Relaxed structures: SnSiGe

In SnSiGe, every Sn atom was replaced by C or Pb. Each began in the structure of SnSiGe, and the atoms and the lattice relaxed within its symmetry.

CSiGe (Cm), relaxed in PBE:
{"group": "Cm", "cell": {"a": 11.439, "b": 3.352, "c": 4.999, "beta": 115.26}, "sites": [["C", "2a", 0.0621, 0, 0.4665], ["C", "2a", 0.4414, 0.5, 0.5309], ["Ge", "2a", 0.2655, 0.5, 0.1725], ["Ge", "2a", 0.4249, 0, 0.7505], ["Si", "2a", 0.0782, 0.5, 0.2705], ["Si", "2a", 0.228, 0, 0.8091]]}

PbSiGe (Cm), held on the lattice of SnSiGe, relaxed in PBE:
{"group": "Cm", "cell": {"a": 13.886, "b": 4.206, "c": 5.972, "beta": 115.12}, "sites": [["Ge", "2a", 0.2373, 0.5, 0.0894], ["Ge", "2a", 0.4155, 0, 0.8328], ["Pb", "2a", 0.0983, 0, 0.4556], ["Pb", "2a", 0.4052, 0.5, 0.5424], ["Si", "2a", 0.0849, 0.5, 0.1772], ["Si", "2a", 0.2589, 0, 0.9025]]}
